Tetragonal CsRbV2F8 from first principles

The starting structure is that of CsMnF4 (P4/n), with Mn replaced by V, and the Cs on one of its sites replaced by Rb.

Method
VASP relaxed the atoms and the lattice in PBE+U, with PBE PAW potentials (F, V_pv, Rb_sv, Cs_sv), a 520 eV cutoff, Gaussian smearing of 0.05 eV, U = 3.25 eV on V d and 3×3×4 k-points along the computed cell's own vectors. r2SCAN was run once at that geometry, with no U, from the same starting spins. The spins are collinear and spin–orbit coupling is left out, so no moment has an orbital part. An atom's moment is the part within a sphere round it, so the atoms' moments needn't add up to the cell's. In a test, such moments on V to Ni lay typically 0.2 to 0.4 μB from measured ordered moments. In a test, a search of spin orders like the one below ended with antiparallel spins for three in four known antiferromagnets, and with parallel ones for seven in eight ferromagnets.

Computing times, on virtual CPUs of a shared Intel Xeon server
Method | k-points | Work | Runs | Total CPU time
PBE+U (VASP) | 3×3×4 | 1 cell of 24 atoms, relaxed | 6 | 13 h
r2SCAN (VASP) | 3×3×4 | 1 cell of 24 atoms, fixed geometry | 1 | 1.7 h
A total includes any relaxation, mostly from another method's geometry, and further runs for band edges, spin states, other properties or references, whose cells and meshes can differ.

A machine-learned potential finds that the relaxed structure, once disturbed, distorts and gains about 8 meV per atom or more. The PBE+U formation energy is against the pure elements, each relaxed by the same method but with no U on V. It includes the fitted corrections of Wang et al. (2021) that the Materials Project uses: −0.462 eV for each F and −1.700 eV for each V. In a test on known compounds, such values lay typically 0.05 eV per atom from measured enthalpies, and over 0.18 in one case of ten. It doesn't show whether the crystal is stable against other compounds.

Structure
The crystal is tetragonal (P4/nmm). Its 24-atom cell in POSCAR format:
CsRbV2F8
1.0
7.9398 0 0
0 7.9398 0
0 0 6.6131
F V Rb Cs
16 4 2 2
Direct
0.5 0.7471 0.9521
0.7212 0.7788 0.2867
0 0.2471 0.0479
0.7788 0.2788 0.7133
0.7529 0 0.9521
0.2788 0.2212 0.2867
0.7212 0.2212 0.2867
0 0.7529 0.0479
0.5 0.2529 0.9521
0.2471 0 0.9521
0.7788 0.7212 0.7133
0.2212 0.7212 0.7133
0.2788 0.7788 0.2867
0.7471 0.5 0.0479
0.2529 0.5 0.0479
0.2212 0.2788 0.7133
0.75 0.25 0
0.25 0.75 0
0.25 0.25 0
0.75 0.75 0
0.5 0.5 0.5
0 0 0.5
0.5 0 0.5505
0 0.5 0.4495

Spin moments in μB, in the same order of atoms:
PBE+U: 0.00 0.00 0.00 0.00 0.00 0.00 0.00 0.00 0.00 0.00 0.00 0.00 0.00 0.00 0.00 0.00 1.89 1.89 −1.89 −1.89 0.00 0.00 0.00 0.00
r2SCAN: 0.00 0.00 0.00 0.00 0.00 0.00 0.00 0.00 0.00 0.00 0.00 0.00 0.00 0.00 0.00 0.00 1.84 1.84 −1.84 −1.84 0.00 0.00 0.00 0.00

Results
Net spin moment of the 24-atom cell: PBE+U gives 0.00 μB, r2SCAN gives 0.00 μB
Formation energy: PBE+U gives −3.223 eV/atom
Volume: PBE+U gives 17.37 Å³ per atom

In PBE+U the state given has antiparallel spins that cancel, and a gap at the computed k-points. Its spins started with sizes of 3 μB on V. The crystal was first relaxed from a start with parallel spins, and two other patterns of signs were then tried at that geometry. The lower lay 12 meV per atom of V below the first state, so it was relaxed in its turn and is the one given. The first had parallel spins, with a net moment of 8.00 μB for this cell. An order that wasn't tried may lie lower. The relaxation kept the symmetry of the atoms and their starting spins. Any distortions of under 0.02 Å were then averaged out. The crystal started in the space group P4/n and ended in P4/nmm. That change may belong to this one state at 0 K, and need not be seen in a sample.